Relaxed structures: TiNiGe

Hydrostatic pressure was applied to TiNiGe. The atoms and the lattice relaxed at each pressure.

TiNiGe (P-62m), relaxed in N12 (VASP):
{"group": "P-62m", "cell": {"a": 6.183, "c": 3.646}, "sites": [["Ge", "1a", 0, 0, 0], ["Ge", "2d", "1/3", "2/3", 0.5], ["Ni", "3g", 0, 0.7509, 0.5], ["Ti", "3f", 0, 0.4216, 0]]}

TiNiGe (P-62m), at 5 GPa, relaxed in r2SCAN (VASP):
{"group": "P-62m", "cell": {"a": 6.151, "c": 3.666}, "sites": [["Ge", "1a", 0, 0, 0], ["Ge", "2d", "1/3", "2/3", 0.5], ["Ni", "3g", 0, 0.7515, 0.5], ["Ti", "3f", 0, 0.4234, 0]]}

TiNiGe (P-62m), at 5 GPa, relaxed in PBEsol (VASP):
{"group": "P-62m", "cell": {"a": 6.124, "c": 3.642}, "sites": [["Ge", "1a", 0, 0, 0], ["Ge", "2d", "1/3", "2/3", 0.5], ["Ni", "3g", 0, 0.752, 0.5], ["Ti", "3f", 0, 0.4229, 0]]}

TiNiGe (P-62m), at 5 GPa, relaxed in N12 (VASP):
{"group": "P-62m", "cell": {"a": 6.128, "c": 3.614}, "sites": [["Ge", "1a", 0, 0, 0], ["Ge", "2d", "1/3", "2/3", 0.5], ["Ni", "3g", 0, 0.7511, 0.5], ["Ti", "3f", 0, 0.4216, 0]]}

TiNiGe (P-62m), at 10 GPa, relaxed in r2SCAN (VASP):
{"group": "P-62m", "cell": {"a": 6.1, "c": 3.637}, "sites": [["Ge", "1a", 0, 0, 0], ["Ge", "2d", "1/3", "2/3", 0.5], ["Ni", "3g", 0, 0.7518, 0.5], ["Ti", "3f", 0, 0.4235, 0]]}

TiNiGe (P-62m), at 10 GPa, relaxed in PBEsol (VASP):
{"group": "P-62m", "cell": {"a": 6.074, "c": 3.613}, "sites": [["Ge", "1a", 0, 0, 0], ["Ge", "2d", "1/3", "2/3", 0.5], ["Ni", "3g", 0, 0.7522, 0.5], ["Ti", "3f", 0, 0.4229, 0]]}

TiNiGe (P-62m), at 10 GPa, relaxed in N12 (VASP):
{"group": "P-62m", "cell": {"a": 6.08, "c": 3.585}, "sites": [["Ge", "1a", 0, 0, 0], ["Ge", "2d", "1/3", "2/3", 0.5], ["Ni", "3g", 0, 0.7513, 0.5], ["Ti", "3f", 0, 0.4216, 0]]}

TiNiGe (P-62m), at 20 GPa, relaxed in r2SCAN (VASP):
{"group": "P-62m", "cell": {"a": 6.013, "c": 3.587}, "sites": [["Ge", "1a", 0, 0, 0], ["Ge", "2d", "1/3", "2/3", 0.5], ["Ni", "3g", 0, 0.7522, 0.5], ["Ti", "3f", 0, 0.4236, 0]]}

TiNiGe (P-62m), at 20 GPa, relaxed in PBEsol (VASP):
{"group": "P-62m", "cell": {"a": 5.989, "c": 3.563}, "sites": [["Ge", "1a", 0, 0, 0], ["Ge", "2d", "1/3", "2/3", 0.5], ["Ni", "3g", 0, 0.7525, 0.5], ["Ti", "3f", 0, 0.423, 0]]}

TiNiGe (P-62m), at 20 GPa, relaxed in N12 (VASP):
{"group": "P-62m", "cell": {"a": 5.996, "c": 3.536}, "sites": [["Ge", "1a", 0, 0, 0], ["Ge", "2d", "1/3", "2/3", 0.5], ["Ni", "3g", 0, 0.7515, 0.5], ["Ti", "3f", 0, 0.4217, 0]]}
